Relaxed structures: Cr3Si

Biaxial strain was applied to Cr3Si in the (111) plane. Positive strain is tensile. The atoms and the rest of the lattice relaxed, so that the only stress is the imposed one.

Cr3Si (Pm-3n), -1.2% biaxial strain in the (111) plane, relaxed in PBE (GPAW):
{"group": "R-3c", "cell": {"a": 6.31, "c": 7.888}, "sites": [["Cr", "18e", 0, 0.2497, 0.75], ["Si", "6b", 0, 0, 0]]}

Cr3Si (Pm-3n), -2.4% biaxial strain in the (111) plane, relaxed in PBE (GPAW):
{"group": "R-3c", "cell": {"a": 6.233, "c": 7.958}, "sites": [["Cr", "18e", 0, 0.2493, 0.75], ["Si", "6b", 0, 0, 0]]}

Cr3Si (Pm-3n), -3.6% biaxial strain in the (111) plane, relaxed in PBE (GPAW):
{"group": "R-3c", "cell": {"a": 6.157, "c": 8.033}, "sites": [["Cr", "18e", 0, 0.249, 0.75], ["Si", "6b", 0, 0, 0]]}

Cr3Si (Pm-3n), -3.6% biaxial strain in the (111) plane, other dimensions held, relaxed in PBE (GPAW):
{"group": "R-3c", "cell": {"a": 6.157, "c": 7.822}, "sites": [["Cr", "18e", 0, 0.2494, 0.75], ["Si", "6b", 0, 0, 0]]}
